Relaxed structures: TaCo3

Films of TaCo3 with (100) faces were cut to different thicknesses. Each has the bulk's composition, and bare surfaces. The in-plane lattice was held at the bulk's, and all atoms relaxed.

TaCo3 (I4/mmm), spin-polarized, relaxed in r2SCAN:
{"group": "I4/mmm", "cell": {"a": 3.604, "c": 7.458}, "sites": [["Co", "2b", 0, 0, 0.5], ["Co", "4d", 0, 0.5, 0.25], ["Ta", "2a", 0, 0, 0]]}

The (100) surface of TaCo3 (I4/mmm), 3.6 Å film, spin-polarized, relaxed in r2SCAN:
8
Lattice="7.4576 0 0 0 3.6044 0 0 0 14.7999" pbc="T T F"
Ta 3.729 1.802 6.332
Co 1.729 0 6.597
Co 5.729 0 6.597
Co 0 1.802 6.74
Co 3.729 0 8.06
Co 2 1.802 8.203
Co 5.457 1.802 8.203
Ta 0 0 8.468

The (100) surface of TaCo3 (I4/mmm), 3.6 Å film, spin-polarized, relaxed in PBEsol:
8
Lattice="7.2634 0 0 0 3.5999 0 0 0 14.7999" pbc="T T F"
Ta 3.632 1.8 6.378
Co 1.671 0 6.675
Co 5.592 0 6.675
Co 0 1.8 6.84
Co 3.632 0 7.96
Co 1.961 1.8 8.125
Co 5.303 1.8 8.125
Ta 0 0 8.422

The (100) surface of TaCo3 (I4/mmm), 5.4 Å film, spin-polarized, relaxed in r2SCAN:
12
Lattice="7.4576 0 0 0 3.6044 0 0 0 16.5999" pbc="T T F"
Co 0 1.802 6.406
Ta 3.729 1.802 6.453
Co 1.866 0 6.608
Co 5.591 0 6.608
Ta 0 0 8.3
Co 3.729 0 8.3
Co 1.986 1.802 8.3
Co 5.472 1.802 8.3
Co 1.866 0 9.992
Co 5.591 0 9.992
Ta 3.729 1.802 10.147
Co 0 1.802 10.194

The (100) surface of TaCo3 (I4/mmm), 5.4 Å film, spin-polarized, relaxed in PBEsol:
12
Lattice="7.2634 0 0 0 3.5999 0 0 0 16.5999" pbc="T T F"
Co 0 1.8 6.481
Ta 3.632 1.8 6.523
Co 1.81 0 6.61
Co 5.454 0 6.61
Ta 0 0 8.3
Co 3.632 0 8.3
Co 1.9 1.8 8.3
Co 5.363 1.8 8.3
Co 1.81 0 9.99
Co 5.454 0 9.99
Co 0 1.8 10.119
Ta 3.632 1.8 10.077

The (100) surface of TaCo3 (I4/mmm), 7.2 Å film, spin-polarized, relaxed in r2SCAN:
16
Lattice="7.4576 0 0 0 3.6044 0 0 0 18.3998" pbc="T T F"
Co 0 1.802 6.459
Ta 3.729 1.802 6.507
Co 1.806 0 6.575
Co 5.651 0 6.575
Co 3.729 0 8.172
Co 1.863 1.802 8.277
Co 5.595 1.802 8.277
Ta 0 0 8.385
Ta 3.729 1.802 10.015
Co 1.866 0 10.123
Co 5.592 0 10.123
Co 0 1.802 10.228
Co 1.923 1.802 11.825
Co 5.535 1.802 11.825
Ta 0 0 11.893
Co 3.729 0 11.94

The (100) surface of TaCo3 (I4/mmm), 7.2 Å film, spin-polarized, relaxed in PBEsol:
16
Lattice="7.2634 0 0 0 3.5999 0 0 0 18.3998" pbc="T T F"
Co 0 1.8 6.533
Ta 3.632 1.8 6.537
Co 1.75 0 6.605
Co 5.513 0 6.605
Co 3.632 0 8.171
Co 1.841 1.8 8.291
Co 5.423 1.8 8.291
Ta 0 0 8.36
Ta 3.632 1.8 10.039
Co 1.791 0 10.108
Co 5.472 0 10.108
Co 0 1.8 10.228
Co 1.881 1.8 11.795
Co 5.382 1.8 11.795
Ta 0 0 11.863
Co 3.632 0 11.867
